Computed properties of Sn3Zn3Se4Te2 (P3m1)

This crystal was built from Cd3Zn3Se4Te2 (P3m1; itself made from ZnSe by substitution) by replacing Cd by Hg, then replacing Hg by Sn.

How was it computed?
VASP relaxed the cell in PBEsol, with PBE PAW potentials (Zn, Se, Sn_d, Te), a 450 eV cutoff, Gaussian smearing of 0.1 eV. A copy was also relaxed with the machine-learned potential SevenNet-0 and r2SCAN (VASP).

Computing times, on virtual CPUs of a shared Intel Xeon server
Method | k-points | One run
PBEsol (VASP) | 8×8×2 | 5.7 min on 1 CPU
r2SCAN (VASP) | 8×8×2 | 3.7 min on 8 CPUs
HLE17 (VASP) | 8×8×2 | 7.3 min on 4 CPUs
M08-SO (VASP) | 5×5×1 | 7.4 min on 16 CPUs
HSE06 (VASP) | 5×5×1 | 9 min on 16 CPUs
SevenNet-0 | n/a | under 1 s on 1 CPU
One run is the wall time to compute the 12-atom cell from scratch, at fixed geometry with those k-points, plus any analysis of its bands, orbitals and charges, which differs between methods.

The cell's proportions changed by 28% as it relaxed. A machine-learned potential finds that this structure, once disturbed, distorts and gains at least 68 meV per atom.

Where are the atoms?
The crystal is trigonal (P3m1). Its primitive cell in POSCAR format:
Sn3Zn3Se4Te2
1.0
2.033 -3.5213 0
2.033 3.5213 0
0 0 25.625
Zn Se Sn Te
3 4 3 2
Direct
0 0 0.9988
0.6667 0.3333 0.3164
0.3333 0.6667 0.6767
0.3333 0.6667 0.0232
0.6667 0.3333 0.2175
0.6667 0.3333 0.7006
0 0 0.8973
0.3333 0.6667 0.1587
0 0 0.4996
0.6667 0.3333 0.839
0 0 0.355
0.3333 0.6667 0.5673

What does the calculation predict?
Method | Formation energy (eV/atom) | Volume per atom (Å³)
PBEsol | −0.293 | 30.57
SevenNet-0 | −0.431 | 31.47
r2SCAN | −0.402 | 32.13

It has no band gap in PBEsol.

What is known of its stability?
At 0 K, SevenNet-0 finds a vibration that is very soft or unstable.